Relaxed structures: MgZnGa4O8

In MgZnGa4O8, one Ga atom in 16 (4-fold site) was replaced by Al, Ge or Cd. All runs used one cell of 56 atoms, in which the atoms and the lattice relaxed.

Al substituting for Ga (4-fold site) in MgZnGa4O8 (R3m), 1 in 16, relaxed in r2SCAN:
{"group": "R3m", "cell": {"a": 11.739, "c": 14.316}, "sites": [["Al", "3a", 0, 0, 0.1205], ["Ga", "9b", 0, 0.5, 0.1201], ["Ga", "9b", 0.0818, 0.1636, 0.6658], ["Ga", "9b", 0.1696, 0.0848, 0.3316], ["Ga", "18c", 0.0034, 0.2508, 0.9994], ["Mg", "3a", 0, 0, 0.501], ["Mg", "9b", 0.1675, 0.3349, 0.8343], ["O", "3a", 0, 0, 0.2508], ["O", "3a", 0, 0, 0.7417], ["O", "9b", 0.0789, 0.1577, 0.4106], ["O", "9b", 0.09, 0.18, 0.9236], ["O", "9b", 0.1537, 0.0769, 0.5909], ["O", "9b", 0.1668, 0.3336, 0.075], ["O", "9b", 0.167, 0.334, 0.5886], ["O", "9b", 0.1695, 0.0847, 0.079], ["O", "18c", 0.0091, 0.255, 0.7446], ["O", "18c", 0.0895, 0.4099, 0.9243], ["Zn", "3a", 0, 0, 0.8794], ["Zn", "9b", 0.0001, 0.5, 0.8793]]}

Al substituting for Ga (4-fold site) in MgZnGa4O8 (R3m), 1 in 16, relaxed in PBEsol:
{"group": "R3m", "cell": {"a": 11.764, "c": 14.334}, "sites": [["Al", "3a", 0, 0, 0.1203], ["Ga", "9b", 0, 0.5, 0.1198], ["Ga", "9b", 0.0818, 0.1636, 0.6658], ["Ga", "9b", 0.1696, 0.0848, 0.3316], ["Ga", "18c", 0.0034, 0.2508, 0.9994], ["Mg", "3a", 0, 0, 0.5011], ["Mg", "9b", 0.1675, 0.3349, 0.8342], ["O", "3a", 0, 0, 0.2509], ["O", "3a", 0, 0, 0.742], ["O", "9b", 0.0788, 0.1576, 0.4108], ["O", "9b", 0.0899, 0.1797, 0.9234], ["O", "9b", 0.154, 0.077, 0.5907], ["O", "9b", 0.1668, 0.3336, 0.0753], ["O", "9b", 0.167, 0.3339, 0.5886], ["O", "9b", 0.1698, 0.0849, 0.079], ["O", "18c", 0.0093, 0.2551, 0.7447], ["O", "18c", 0.0894, 0.41, 0.9241], ["Zn", "3a", 0, 0, 0.8798], ["Zn", "9b", 0.0001, 0.5, 0.8797]]}

Al substituting for Ga (4-fold site) in MgZnGa4O8 (R3m), 1 in 16, relaxed in r2SCAN+D3(BJ)-ATM:
{"group": "R3m", "cell": {"a": 11.718, "c": 14.286}, "sites": [["Al", "3a", 0, 0, 0.1206], ["Ga", "9b", 0, 0.5, 0.1202], ["Ga", "9b", 0.0818, 0.1637, 0.6659], ["Ga", "9b", 0.1696, 0.0848, 0.3317], ["Ga", "18c", 0.0033, 0.2507, 0.9994], ["Mg", "3a", 0, 0, 0.501], ["Mg", "9b", 0.1675, 0.3349, 0.8343], ["O", "3a", 0, 0, 0.2509], ["O", "3a", 0, 0, 0.7417], ["O", "9b", 0.0789, 0.1577, 0.4107], ["O", "9b", 0.09, 0.1799, 0.9235], ["O", "9b", 0.1538, 0.0769, 0.5908], ["O", "9b", 0.1668, 0.3336, 0.075], ["O", "9b", 0.167, 0.334, 0.5886], ["O", "9b", 0.1695, 0.0848, 0.0791], ["O", "18c", 0.0091, 0.255, 0.7446], ["O", "18c", 0.0894, 0.4099, 0.9242], ["Zn", "3a", 0, 0, 0.8793], ["Zn", "9b", 0.0001, 0.5, 0.8793]]}

Ge substituting for Ga (4-fold site) in MgZnGa4O8 (R3m), 1 in 16, relaxed in r2SCAN:
{"group": "R3m", "cell": {"a": 11.774, "c": 14.413}, "sites": [["Ga", "9b", 0.0817, 0.1634, 0.6659], ["Ga", "9b", 0.1669, 0.3338, 0.4538], ["Ga", "9b", 0.1704, 0.0852, 0.3339], ["Ga", "18c", 0.0037, 0.2533, 0.9976], ["Ge", "3a", 0, 0, 0.1217], ["Mg", "3a", 0, 0, 0.5017], ["Mg", "9b", 0.1667, 0.3335, 0.8344], ["O", "3a", 0, 0, 0.2572], ["O", "3a", 0, 0, 0.7415], ["O", "9b", 0.0005, 0.5003, 0.741], ["O", "9b", 0.0791, 0.1583, 0.4117], ["O", "9b", 0.09, 0.18, 0.9241], ["O", "9b", 0.1538, 0.0769, 0.5913], ["O", "9b", 0.167, 0.3341, 0.5888], ["O", "9b", 0.1723, 0.0861, 0.0777], ["O", "18c", 0.0093, 0.2552, 0.7443], ["O", "18c", 0.0908, 0.4112, 0.9238], ["Zn", "3a", 0, 0, 0.879], ["Zn", "9b", 0.1668, 0.3336, 0.2121]]}

Ge substituting for Ga (4-fold site) in MgZnGa4O8 (R3m), 1 in 16, relaxed in PBEsol:
{"group": "R3m", "cell": {"a": 11.801, "c": 14.428}, "sites": [["Ga", "9b", 0.0817, 0.1635, 0.6659], ["Ga", "9b", 0.1668, 0.3337, 0.4535], ["Ga", "9b", 0.1706, 0.0853, 0.3338], ["Ga", "18c", 0.0037, 0.2534, 0.9977], ["Ge", "3a", 0, 0, 0.1216], ["Mg", "3a", 0, 0, 0.5016], ["Mg", "9b", 0.1667, 0.3334, 0.8344], ["O", "3a", 0, 0, 0.2551], ["O", "3a", 0, 0, 0.7419], ["O", "9b", 0.0006, 0.5003, 0.7414], ["O", "9b", 0.0789, 0.1578, 0.4113], ["O", "9b", 0.0898, 0.1796, 0.9241], ["O", "9b", 0.154, 0.077, 0.591], ["O", "9b", 0.1672, 0.3343, 0.5891], ["O", "9b", 0.1714, 0.0857, 0.0785], ["O", "18c", 0.0097, 0.2555, 0.7444], ["O", "18c", 0.0907, 0.4114, 0.9236], ["Zn", "3a", 0, 0, 0.8794], ["Zn", "9b", 0.1668, 0.3336, 0.2125]]}

Ge substituting for Ga (4-fold site) in MgZnGa4O8 (R3m), 1 in 16, relaxed in r2SCAN+D3(BJ)-ATM:
{"group": "R3m", "cell": {"a": 11.752, "c": 14.386}, "sites": [["Ga", "9b", 0.0817, 0.1635, 0.6659], ["Ga", "9b", 0.1669, 0.3338, 0.4538], ["Ga", "9b", 0.1703, 0.0851, 0.334], ["Ga", "18c", 0.0036, 0.2533, 0.9976], ["Ge", "3a", 0, 0, 0.1216], ["Mg", "3a", 0, 0, 0.5018], ["Mg", "9b", 0.1668, 0.3336, 0.8343], ["O", "3a", 0, 0, 0.2582], ["O", "3a", 0, 0, 0.7416], ["O", "9b", 0.0006, 0.5003, 0.7411], ["O", "9b", 0.0792, 0.1584, 0.412], ["O", "9b", 0.09, 0.18, 0.9239], ["O", "9b", 0.1539, 0.0769, 0.5912], ["O", "9b", 0.167, 0.334, 0.5888], ["O", "9b", 0.1727, 0.0863, 0.0773], ["O", "18c", 0.0093, 0.2552, 0.7443], ["O", "18c", 0.0908, 0.4113, 0.9238], ["Zn", "3a", 0, 0, 0.8789], ["Zn", "9b", 0.1668, 0.3336, 0.212]]}

Cd substituting for Ga (4-fold site) in MgZnGa4O8 (R3m), 1 in 16, spin-polarized, relaxed in r2SCAN:
{"group": "R3m", "cell": {"a": 11.807, "c": 14.473}, "sites": [["Cd", "3a", 0, 0, 0.122], ["Ga", "9b", 0.0818, 0.1637, 0.6658], ["Ga", "9b", 0.1668, 0.3337, 0.4539], ["Ga", "9b", 0.1692, 0.0846, 0.3355], ["Ga", "18c", 0.0011, 0.2521, 0.9985], ["Mg", "3a", 0, 0, 0.5011], ["Mg", "9b", 0.0034, 0.5017, 0.5001], ["O", "3a", 0, 0, 0.2722], ["O", "3a", 0, 0, 0.7413], ["O", "9b", 0.0004, 0.5002, 0.7416], ["O", "9b", 0.0041, 0.5021, 0.2525], ["O", "9b", 0.0799, 0.1598, 0.4141], ["O", "9b", 0.0898, 0.1795, 0.9243], ["O", "9b", 0.1535, 0.0768, 0.5906], ["O", "9b", 0.1961, 0.0981, 0.0713], ["O", "18c", 0.006, 0.2504, 0.7436], ["O", "18c", 0.0905, 0.4107, 0.9242], ["Zn", "3a", 0, 0, 0.8795], ["Zn", "9b", 0.0001, 0.5001, 0.879]]}

Cd substituting for Ga (4-fold site) in MgZnGa4O8 (R3m), 1 in 16, spin-polarized, relaxed in PBEsol:
{"group": "R3m", "cell": {"a": 11.833, "c": 14.477}, "sites": [["Cd", "3a", 0, 0, 0.1215], ["Ga", "9b", 0.0819, 0.1637, 0.6657], ["Ga", "9b", 0.1668, 0.3336, 0.4535], ["Ga", "9b", 0.1693, 0.0847, 0.3354], ["Ga", "18c", 0.0012, 0.2521, 0.9984], ["Mg", "3a", 0, 0, 0.5011], ["Mg", "9b", 0.0033, 0.5016, 0.5003], ["O", "3a", 0, 0, 0.2714], ["O", "3a", 0, 0, 0.7417], ["O", "9b", 0.0004, 0.5002, 0.7419], ["O", "9b", 0.0038, 0.5019, 0.2526], ["O", "9b", 0.0798, 0.1595, 0.4141], ["O", "9b", 0.0896, 0.1793, 0.9242], ["O", "9b", 0.1538, 0.0769, 0.5904], ["O", "9b", 0.1955, 0.0978, 0.0716], ["O", "18c", 0.0063, 0.2507, 0.7438], ["O", "18c", 0.0904, 0.4108, 0.9241], ["Zn", "3a", 0, 0, 0.88], ["Zn", "9b", 0.0001, 0.5001, 0.8794]]}

Cd substituting for Ga (4-fold site) in MgZnGa4O8 (R3m), 1 in 16, spin-polarized, relaxed in r2SCAN+D3(BJ)-ATM:
{"group": "R3m", "cell": {"a": 11.785, "c": 14.444}, "sites": [["Cd", "3a", 0, 0, 0.1221], ["Ga", "9b", 0.0819, 0.1637, 0.6658], ["Ga", "9b", 0.1668, 0.3337, 0.4539], ["Ga", "9b", 0.1692, 0.0846, 0.3356], ["Ga", "18c", 0.0011, 0.2521, 0.9985], ["Mg", "3a", 0, 0, 0.5011], ["Mg", "9b", 0.0033, 0.5017, 0.5001], ["O", "3a", 0, 0, 0.2721], ["O", "3a", 0, 0, 0.7413], ["O", "9b", 0.0004, 0.5002, 0.7416], ["O", "9b", 0.0041, 0.502, 0.2526], ["O", "9b", 0.0799, 0.1598, 0.4142], ["O", "9b", 0.0897, 0.1795, 0.9242], ["O", "9b", 0.1536, 0.0768, 0.5905], ["O", "9b", 0.196, 0.098, 0.0714], ["O", "18c", 0.006, 0.2504, 0.7437], ["O", "18c", 0.0905, 0.4107, 0.9241], ["Zn", "3a", 0, 0, 0.8794], ["Zn", "9b", 0.0001, 0.5001, 0.8789]]}
